Cubic Nb6FeRh from first principles

The starting structure is a calculated one, made by putting other elements into a structure from the Materials Project or the Crystallography Open Database and relaxing it with the learned potential PET-OMat.

Structure relaxed by r2SCAN in the program VASP. Relaxed separately: the hybrid HSE06 (VASP) and PBEsol (VASP).

Computing times, on virtual CPUs of a shared Intel Xeon server
Method | k-points | One run
r2SCAN (VASP) | 7×7×7 | not given
r2SCAN (GPAW) | 7×7×7 | 2.7 min on 4 CPUs
PBEsol (VASP) | 7×7×7 | not given
r2SCAN+rVV10 (VASP) | 7×7×7 | not given
HSE06 (VASP) | 6×6×6 | not given
One run is the wall time to compute the 8-atom cell from scratch, at fixed geometry with those k-points, plus any analysis of its bands, orbitals and charges, which differs between methods. HSE06 (VASP) takes its exact exchange from every second k-point along each axis.

The properties listed below are for a state with no moment on Fe. HSE06 tends to make a metal's bands too wide and its moments too large, so a GGA is often nearer to measurement. The density of states is a broadened average over interpolated bands, and can be 20% or more from the value at the Fermi level itself.

Formation energy (eV/atom): r2SCAN gives −0.111, HSE06 gives −0.045, PBEsol gives −0.162
Volume per atom (Å³): r2SCAN gives 16.58, HSE06 gives 16.30, PBEsol gives 16.20
Bulk modulus (GPa): r2SCAN gives 212, PBEsol gives 217
Density of states at E_F (states/eV per atom): r2SCAN gives 0.65, HSE06 gives 0.42, PBEsol gives 0.76
Shear modulus (GPa): r2SCAN gives 87, PBEsol gives 88
Debye temperature from elasticity (K): r2SCAN gives 407, PBEsol gives 407

It has no band gap in r2SCAN, and the states at the Fermi level are mainly Nb d and Fe d. It has none in HSE06 either.

At 0 K, PBEsol finds no imaginary vibration at the zone centre.

data_Nb6FeRh
_symmetry_space_group_name_H-M 'Pm-3'
_symmetry_Int_Tables_number 200
_cell_length_a 5.1
_cell_length_b 5.1
_cell_length_c 5.1
_cell_angle_alpha 90
_cell_angle_beta 90
_cell_angle_gamma 90
loop_
_atom_site_label
_atom_site_fract_x
_atom_site_fract_y
_atom_site_fract_z
Fe1 0 0 0
Nb1 0 0.5 0.2473
Rh1 0.5 0.5 0.5